Computed properties of Mo8SiGe3 (P422)

This crystal was built from Mo2Si (I4/mcm) by replacing 75% of the Si by Ge in an ordered pattern.

Method
Our DFT code relaxed the cell in r2SCAN, with our DFT code's soft PAW datasets, plane waves to 500 eV, Gaussian smearing of 0.1 eV. A copy was also relaxed with the hybrid HSE06 (our DFT code), PBEsol (our DFT code) and the machine-learned potential PET-MAD-S 1.6.

Computing times, on virtual CPUs of a shared AMD EPYC server
Method | k-points | One run
r2SCAN (our DFT code) | 6×5×5 | 61 s on 1 CPU
PBEsol (our DFT code) | 6×5×5 | 33 s on 1 CPU
r2SCAN-L (VASP) | 6×5×5 | not given
HSE06 (our DFT code) | 6×5×5 | 69 s on 6 CPUs
PET-MAD-S 1.6 | n/a | under 1 s on 1 CPU
One run is the wall time to compute the 12-atom cell from scratch, at fixed geometry with those k-points, plus any analysis of its bands, orbitals and charges, which differs between methods.

HSE06 tends to make a metal's bands too wide and its moments too large, so a GGA is often nearer to measurement. The density of states is a broadened average over interpolated bands, and can be 20% or more from the value at the Fermi level itself.

Properties
Property | r2SCAN | HSE06 | PBEsol | PET-MAD-S 1.6
Formation energy (eV/atom) | −0.036 | −0.024 | −0.092 | −0.062
Volume per atom (Å³) | 15.07 | 14.88 | 14.84 | 14.96
Bulk modulus (GPa) | n/a | 243 | 240 | 199
Density of states within 0.4 eV of E_F (states/eV per atom) | 0.76 | 0.62 | 0.80 | n/a
Shear modulus (GPa) | n/a | n/a | 93 | 99
Debye temperature from elasticity (K) | n/a | n/a | 427 | 437

It has no band gap in r2SCAN, and the states at the Fermi level are mainly Mo d. It has none in HSE06 either.

Stability
At 0 K, r2SCAN finds no imaginary vibration at the zone centre. Its r2SCAN energy of mixing from Mo2Si and Mo2Ge in the I4/mcm structure is +6 meV/atom.

Structure
{"space_group": "P422 (No. 89)", "abc_angstrom": [6.005, 6.005, 5.016], "angles": [90, 90, 90], "sites": [["Ge", "1b", 0, 0, 0.5], ["Ge", "1c", 0.5, 0.5, 0], ["Si", "1a", 0, 0, 0], ["Ge", "1d", 0.5, 0.5, 0.5], ["Mo", "8p", 0.3464, 0.1487, 0.2462]]}